Relaxed structures: La2BiO2

One point defect at a time was put into La2BiO2: La vacancy; O interstitial; H interstitial. The perfect cell has 25 atoms. Its lattice was held, and the atoms relaxed.

A neutral La vacancy in La2BiO2 (I4/mmm), 25-atom cell, relaxed in PBEsol (VASP):
{"group": "I4", "cell": {"a": 9.012, "c": 14.057}, "sites": [["Bi", "2a", 0, 0, 0.3974], ["Bi", "8c", 0.0949, 0.6533, 0.9009], ["La", "2a", 0, 0, 0.7369], ["La", "8c", 0.096, 0.7051, 0.2272], ["La", "8c", 0.1065, 0.7018, 0.5672], ["O", "4b", 0, 0.5, 0.144], ["O", "8c", 0.0918, 0.1978, 0.6522], ["O", "8c", 0.1089, 0.2142, 0.1559]]}

A neutral O interstitial in La2BiO2 (I4/mmm), 25-atom cell, relaxed in PBEsol (VASP):
26
Lattice="4.0302 -8.0604 0 8.0604 4.0302 0 2.0151 6.0453 7.0287" pbc="T T T"
Bi 3.798 -3.962 0
Bi 7.992 -3.893 0
Bi 0.328 -0.059 0
Bi 3.669 0.044 0
Bi 8.444 0.114 0
O 6.059 0.825 0
La 6.054 1.985 2.116
La 6.003 -2.03 2.29
La 10.108 -1.983 2.338
La 1.975 2.038 2.348
La 10.1 2.02 2.434
O 8.044 -1.98 3.437
O 6.039 0.008 3.413
O 4.038 2.011 3.418
O 6.073 4.047 3.439
O 6.018 -4.006 3.514
O 8.033 2.04 3.514
O 4.058 -1.999 3.59
O 10.084 -0.004 3.611
O 10.059 4.065 3.591
O 8.054 6.054 3.616
La 4.055 4.035 4.595
La 4.062 0.032 4.69
La 8.021 0.023 4.68
La 8.018 4.015 4.738
La 12.099 -0.031 4.913

A neutral H interstitial in La2BiO2 (I4/mmm), 25-atom cell, relaxed in PBEsol (VASP):
26
Lattice="4.0302 -8.0604 0 8.0604 4.0302 0 2.0151 6.0453 7.0287" pbc="T T T"
Bi 3.855 -3.992 0
Bi 8.058 -3.974 0
Bi 8.323 0.044 0
Bi 0.17 0.055 0
Bi 3.777 0.059 0
H 6.037 0.056 0
La 6.042 -1.979 2.261
La 10.098 -1.968 2.324
La 1.994 2.068 2.323
La 6.05 2.08 2.26
La 10.076 2.066 2.347
O 6.046 0.051 3.437
O 6.028 -3.967 3.508
O 4.048 -1.978 3.52
O 8.052 -1.958 3.472
O 4.039 2.06 3.471
O 8.043 2.078 3.521
O 6.063 4.067 3.508
O 10.084 0.045 3.558
O 10.067 4.087 3.557
O 8.061 6.096 3.592
La 4.052 0.047 4.704
La 8.039 0.053 4.706
La 4.031 4.081 4.681
La 12.095 0.065 4.768
La 8.057 4.066 4.768
